Relaxed structures: CaLaSe2

The amount of K in CaLaSe2 was varied, by putting it in place of one La atom in cells of 64, 32 and 16 atoms. In each cell the atoms and the lattice relaxed.

CaLaSe2 (P4/mmm), relaxed in PBEsol+D3 (GPAW):
{"group": "P4/mmm", "cell": {"a": 4.183, "c": 5.934}, "sites": [["Ca", "1a", 0, 0, 0], ["La", "1d", 0.5, 0.5, 0.5], ["Se", "1b", 0, 0, 0.5], ["Se", "1c", 0.5, 0.5, 0]]}

CaLaSe2 (P4/mmm), relaxed in rSCAN (VASP):
{"group": "P4/mmm", "cell": {"a": 4.261, "c": 6.048}, "sites": [["Ca", "1a", 0, 0, 0], ["La", "1d", 0.5, 0.5, 0.5], ["Se", "1b", 0, 0, 0.5], ["Se", "1c", 0.5, 0.5, 0]]}

K substituting for La in CaLaSe2 (P4/mmm), 6.25% K, relaxed in r2SCAN (our DFT code):
{"group": "I4/mmm", "cell": {"a": 17.088, "c": 12.108}, "sites": [["Ca", "16k", 0.125, 0.375, 0.25], ["Ca", "16m", 0.1243, 0.1243, 0.2487], ["K", "2a", 0, 0, 0], ["La", "2b", 0, 0, 0.5], ["La", "4c", 0, 0.5, 0], ["La", "8h", 0.2484, 0.2484, 0.5], ["La", "8i", 0, 0.2511, 0], ["La", "8j", 0, 0.2508, 0.5], ["Se", "4d", 0, 0.5, 0.25], ["Se", "4e", 0, 0, 0.2545], ["Se", "8f", 0.25, 0.25, 0.25], ["Se", "8h", 0.1242, 0.1242, 0.5], ["Se", "8h", 0.1276, 0.1276, 0], ["Se", "16l", 0.1251, 0.3748, 0], ["Se", "16n", 0, 0.2501, 0.2496]]}

K substituting for La in CaLaSe2 (P4/mmm), 6.25% K, relaxed in PBEsol (our DFT code):
{"group": "I4/mmm", "cell": {"a": 16.869, "c": 11.945}, "sites": [["Ca", "16k", 0.125, 0.375, 0.25], ["Ca", "16m", 0.1244, 0.1244, 0.249], ["K", "2a", 0, 0, 0], ["La", "2b", 0, 0, 0.5], ["La", "4c", 0, 0.5, 0], ["La", "8h", 0.2484, 0.2484, 0.5], ["La", "8i", 0, 0.251, 0], ["La", "8j", 0, 0.2507, 0.5], ["Se", "4d", 0, 0.5, 0.25], ["Se", "4e", 0, 0, 0.2542], ["Se", "8f", 0.25, 0.25, 0.25], ["Se", "8h", 0.1242, 0.1242, 0.5], ["Se", "8h", 0.1275, 0.1275, 0], ["Se", "16l", 0.1251, 0.3749, 0], ["Se", "16n", 0, 0.2501, 0.2497]]}

K substituting for La in CaLaSe2 (P4/mmm), 12.5% K, relaxed in r2SCAN (our DFT code):
{"group": "I4/mmm", "cell": {"a": 12.098, "c": 12.139}, "sites": [["Ca", "16n", 0, 0.2481, 0.2488], ["K", "2a", 0, 0, 0], ["La", "2b", 0, 0, 0.5], ["La", "4c", 0, 0.5, 0], ["La", "8h", 0.2493, 0.2493, 0.5], ["Se", "4d", 0, 0.5, 0.25], ["Se", "4e", 0, 0, 0.2549], ["Se", "8f", 0.25, 0.25, 0.25], ["Se", "8i", 0, 0.2534, 0], ["Se", "8j", 0, 0.2507, 0.5]]}

K substituting for La in CaLaSe2 (P4/mmm), 12.5% K, relaxed in PBEsol (our DFT code):
{"group": "I4/mmm", "cell": {"a": 11.943, "c": 11.978}, "sites": [["Ca", "16n", 0, 0.2482, 0.2491], ["K", "2a", 0, 0, 0], ["La", "2b", 0, 0, 0.5], ["La", "4c", 0, 0.5, 0], ["La", "8h", 0.2495, 0.2495, 0.5], ["Se", "4d", 0, 0.5, 0.25], ["Se", "4e", 0, 0, 0.2545], ["Se", "8f", 0.25, 0.25, 0.25], ["Se", "8i", 0, 0.2531, 0], ["Se", "8j", 0, 0.2506, 0.5]]}

K substituting for La in CaLaSe2 (P4/mmm), 25% K, relaxed in r2SCAN (our DFT code):
{"group": "I4/mmm", "cell": {"a": 8.587, "c": 12.17}, "sites": [["Ca", "8f", 0.25, 0.25, 0.25], ["K", "2b", 0, 0, 0.5], ["La", "2a", 0, 0, 0], ["La", "4c", 0, 0.5, 0], ["Se", "4d", 0, 0.5, 0.25], ["Se", "4e", 0, 0, 0.2445], ["Se", "8h", 0.2464, 0.2464, 0]]}

K substituting for La in CaLaSe2 (P4/mmm), 25% K, relaxed in PBEsol (our DFT code):
{"group": "I4/mmm", "cell": {"a": 8.478, "c": 12.013}, "sites": [["Ca", "8f", 0.25, 0.25, 0.25], ["K", "2b", 0, 0, 0.5], ["La", "2a", 0, 0, 0], ["La", "4c", 0, 0.5, 0], ["Se", "4d", 0, 0.5, 0.25], ["Se", "4e", 0, 0, 0.2449], ["Se", "8h", 0.2466, 0.2466, 0]]}

K substituting for La in CaLaSe2 (P4/mmm), 25% K, relaxed in PBEsol+D3 (GPAW):
{"group": "I4/mmm", "cell": {"a": 8.426, "c": 11.936}, "sites": [["Ca", "8f", 0.25, 0.25, 0.25], ["K", "2b", 0, 0, 0.5], ["La", "2a", 0, 0, 0], ["La", "4c", 0, 0.5, 0], ["Se", "4d", 0, 0.5, 0.25], ["Se", "4e", 0, 0, 0.2455], ["Se", "8h", 0.2471, 0.2471, 0]]}

K substituting for La in CaLaSe2 (P4/mmm), 25% K, relaxed in rSCAN (VASP):
{"group": "I4/mmm", "cell": {"a": 8.583, "c": 12.165}, "sites": [["Ca", "8f", 0.25, 0.25, 0.25], ["K", "2b", 0, 0, 0.5], ["La", "2a", 0, 0, 0], ["La", "4c", 0, 0.5, 0], ["Se", "4d", 0, 0.5, 0.25], ["Se", "4e", 0, 0, 0.2444], ["Se", "8h", 0.2463, 0.2463, 0]]}

K substituting for La in CaLaSe2 (P4/mmm), 25% K, relaxed in HSE06 (our DFT code):
{"group": "I4/mmm", "cell": {"a": 8.574, "c": 12.16}, "sites": [["Ca", "8f", 0.25, 0.25, 0.25], ["K", "2b", 0, 0, 0.5], ["La", "2a", 0, 0, 0], ["La", "4c", 0, 0.5, 0], ["Se", "4d", 0, 0.5, 0.25], ["Se", "4e", 0, 0, 0.2443], ["Se", "8h", 0.2463, 0.2463, 0]]}
